Relaxed structures: NbAu3Zn2

Superlattices of NbAu3Zn2 and TaAu3Zn2 were built with (001) interfaces. Each has n planes of Nb and then n of Ta, and n was varied. Each stands free: its atoms and lattice relaxed, so the two kinds of layer share one in-plane lattice. The two pure crystals are given unstrained, in the same structure.

NbAu3Zn2 (P4/mmm), relaxed in r2SCAN (VASP):
{"group": "P4/mmm", "cell": {"a": 2.986, "c": 10.949}, "sites": [["Au", "1d", 0.5, 0.5, 0.5], ["Au", "2h", 0.5, 0.5, 0.1791], ["Nb", "1a", 0, 0, 0], ["Zn", "2g", 0, 0, 0.3395]]}

NbAu3Zn2 (P4/mmm), relaxed in PBEsol (VASP):
{"group": "P4/mmm", "cell": {"a": 2.954, "c": 10.934}, "sites": [["Au", "1d", 0.5, 0.5, 0.5], ["Au", "2h", 0.5, 0.5, 0.178], ["Nb", "1a", 0, 0, 0], ["Zn", "2g", 0, 0, 0.3392]]}

TaNbAu6Zn4 (P4/mmm), 1 + 1 superlattice, relaxed in PBEsol (VASP):
{"group": "P4/mmm", "cell": {"a": 2.937, "c": 22.139}, "sites": [["Au", "2h", 0.5, 0.5, 0.0883], ["Au", "2h", 0.5, 0.5, 0.25], ["Au", "2h", 0.5, 0.5, 0.411], ["Nb", "1b", 0, 0, 0.5], ["Ta", "1a", 0, 0, 0], ["Zn", "2g", 0, 0, 0.1694], ["Zn", "2g", 0, 0, 0.3306]]}

TaNbAu6Zn4 (P4/mmm), 2 + 2 superlattice, relaxed in r2SCAN (VASP):
{"group": "P4/mmm", "cell": {"a": 2.961, "c": 44.521}, "sites": [["Au", "1c", 0.5, 0.5, 0], ["Au", "1d", 0.5, 0.5, 0.5], ["Au", "2h", 0.5, 0.5, 0.0806], ["Au", "2h", 0.5, 0.5, 0.1693], ["Au", "2h", 0.5, 0.5, 0.2499], ["Au", "2h", 0.5, 0.5, 0.3303], ["Au", "2h", 0.5, 0.5, 0.4196], ["Nb", "2g", 0, 0, 0.375], ["Ta", "2g", 0, 0, 0.125], ["Zn", "2g", 0, 0, 0.0403], ["Zn", "2g", 0, 0, 0.2096], ["Zn", "2g", 0, 0, 0.2902], ["Zn", "2g", 0, 0, 0.4597]]}

TaNbAu6Zn4 (P4/mmm), 2 + 2 superlattice, relaxed in PBEsol (VASP):
{"group": "P4/mmm", "cell": {"a": 2.938, "c": 44.249}, "sites": [["Au", "1c", 0.5, 0.5, 0], ["Au", "1d", 0.5, 0.5, 0.5], ["Au", "2h", 0.5, 0.5, 0.0808], ["Au", "2h", 0.5, 0.5, 0.1692], ["Au", "2h", 0.5, 0.5, 0.25], ["Au", "2h", 0.5, 0.5, 0.3305], ["Au", "2h", 0.5, 0.5, 0.4194], ["Nb", "2g", 0, 0, 0.375], ["Ta", "2g", 0, 0, 0.125], ["Zn", "2g", 0, 0, 0.0402], ["Zn", "2g", 0, 0, 0.2097], ["Zn", "2g", 0, 0, 0.2903], ["Zn", "2g", 0, 0, 0.4597]]}

TaAu3Zn2 (P4/mmm), relaxed in r2SCAN (VASP):
{"group": "P4/mmm", "cell": {"a": 2.977, "c": 10.996}, "sites": [["Au", "1d", 0.5, 0.5, 0.5], ["Au", "2h", 0.5, 0.5, 0.1777], ["Ta", "1a", 0, 0, 0], ["Zn", "2g", 0, 0, 0.3392]]}

TaAu3Zn2 (P4/mmm), relaxed in PBEsol (VASP):
{"group": "P4/mmm", "cell": {"a": 2.952, "c": 10.955}, "sites": [["Au", "1d", 0.5, 0.5, 0.5], ["Au", "2h", 0.5, 0.5, 0.177], ["Ta", "1a", 0, 0, 0], ["Zn", "2g", 0, 0, 0.3391]]}
